Relaxed structures: SiSn

In SiSn, every Sn atom was replaced by C or Ge. Each began in the structure of SiSn, and the atoms and the lattice relaxed within its symmetry.

SiSn (R-3m), relaxed in LDA (CP2K):
{"group": "R-3m", "cell": {"a": 4.145, "c": 20.756}, "sites": [["Si", "6c", 0, 0, 0.3178], ["Sn", "6c", 0, 0, 0.1947]]}

SiGe (R-3m), relaxed in LDA (CP2K):
{"group": "R-3m", "cell": {"a": 3.878, "c": 19.002}, "sites": [["Ge", "6c", 0, 0, 0.1888], ["Si", "6c", 0, 0, 0.3137]]}

SiGe (R-3m), held on the lattice of SiSn, relaxed in r2SCAN (our DFT code):
{"group": "R-3m", "cell": {"a": 4.21, "c": 21.196}, "sites": [["Ge", "6c", 0, 0, 0.1889], ["Si", "6c", 0, 0, 0.3136]]}

SiGe (R-3m), held on the lattice of SiSn, relaxed in PBEsol (our DFT code):
{"group": "R-3m", "cell": {"a": 4.175, "c": 21.22}, "sites": [["Ge", "6c", 0, 0, 0.1891], ["Si", "6c", 0, 0, 0.3136]]}

SiGe (R-3m), held on the lattice of SiSn, relaxed in LDA (CP2K):
{"group": "R-3m", "cell": {"a": 4.146, "c": 20.75}, "sites": [["Ge", "6c", 0, 0, 0.1888], ["Si", "6c", 0, 0, 0.3135]]}
